Relaxed structures: FeRh2In

The Fe and In atoms of FeRh2In were arranged in different patterns on the sites that they share. All patterns used one cell of 16 atoms with 8 of these sites, and the atoms and the lattice relaxed.

FeRh2In (Fm-3m), spin-polarized, relaxed in PBEsol (VASP):
{"group": "Fm-3m", "cell": {"a": 6.165}, "sites": [["Fe", "4a", 0, 0, 0], ["In", "4b", 0, 0, 0.5], ["Rh", "8c", 0.25, 0.25, 0.25]]}

FeRh2In (P4/mmm), P4/mmm order with 67% unlike pairs, spin-polarized, relaxed in PBEsol (VASP):
{"group": "P4/mmm", "cell": {"a": 4.307, "c": 3.164}, "sites": [["Fe", "1a", 0, 0, 0], ["In", "1c", 0.5, 0.5, 0], ["Rh", "2e", 0, 0.5, 0.5]]}

FeRh2In (Pm-3m), spin-polarized, relaxed in r2SCAN (VASP):
{"group": "Pm-3m", "cell": {"a": 6.212}, "sites": [["Fe", "1a", 0, 0, 0], ["Fe", "3d", 0, 0, 0.5], ["In", "1b", 0.5, 0.5, 0.5], ["In", "3c", 0, 0.5, 0.5], ["Rh", "8g", 0.2375, 0.2375, 0.2375]]}

FeRh2In (P4/mmm), P4/mmm order with 33% unlike pairs, spin-polarized, relaxed in PBEsol (VASP):
{"group": "P4/mmm", "cell": {"a": 3.089, "c": 6.125}, "sites": [["Fe", "1a", 0, 0, 0], ["In", "1b", 0, 0, 0.5], ["Rh", "2h", 0.5, 0.5, 0.2284]]}
